Crystal record: Mo4Co2C (Fd-3m)

The starting structure is Materials Project mp-505574.

VASP relaxed the atoms and the lattice in PBE, with PBE PAW potentials (C, Co, Mo_pv), a 520 eV cutoff, Gaussian smearing of 0.1 eV and 4×4×4 k-points along the computed cell's own vectors. The spins are collinear and spin–orbit coupling is left out, so no moment has an orbital part. An atom's moment is the part within a sphere round it, so the atoms' moments needn't add up to the cell's. In a test, a search of spin orders like the one below ended with antiparallel spins for three in four known antiferromagnets, and with parallel ones for seven in eight ferromagnets.

Computing times, on virtual CPUs of a shared Intel Xeon server
Method | k-points | Work | Runs | Total CPU time
PBE (VASP) | 4×4×4 | 1 cell of 28 atoms, relaxed | 5 | 3.4 h
A total includes any relaxation, mostly from another method's geometry, and further runs for band edges, spin states, other properties or references, whose cells and meshes can differ.

The PBE formation energy is against the pure elements, each relaxed by the same method, and has no fitted corrections. In a test on known compounds, such values lay typically 0.05 eV per atom from measured enthalpies, and over 0.18 in one case of ten. It doesn't show whether the crystal is stable against other compounds.

Net spin moment of the 28-atom cell: PBE gives 2.95 μB
Formation energy: PBE gives −0.080 eV/atom
Volume: PBE gives 12.78 Å³ per atom

In PBE the state given has parallel spins, and no gap or one of under 0.1 eV. Its spins started with sizes of 2.5 μB on Co. The crystal was first relaxed from a start with parallel spins, and two other patterns of signs were then tried at that geometry. The first state is the one given. The nearest other had no atom with a moment of 0.1 μB or more, with a net moment of 0.00 μB for this cell, and lay 2 meV per atom of Co above it. So small a difference leaves the true order open. The relaxation kept the symmetry of the atoms and their starting spins. Any distortions of under 0.02 Å were then averaged out.

The crystal is cubic, Fd-3m (No. 227, origin choice 1), with a = 11.270 Å. These and the sites are of the conventional cell, and the computed one has 28 atoms.

Element | Site | Position | Spin moment in PBE (μB)
C | 16c | 0.1250, 0.1250, 0.1250 | 0.00
Co | 32e | 0.0810, 0.0810, 0.4190 | 0.36
Mo | 16d | 0.1250, 0.1250, 0.6250 | −0.04
Mo | 48f | 0, 0, 0.1876 | 0.02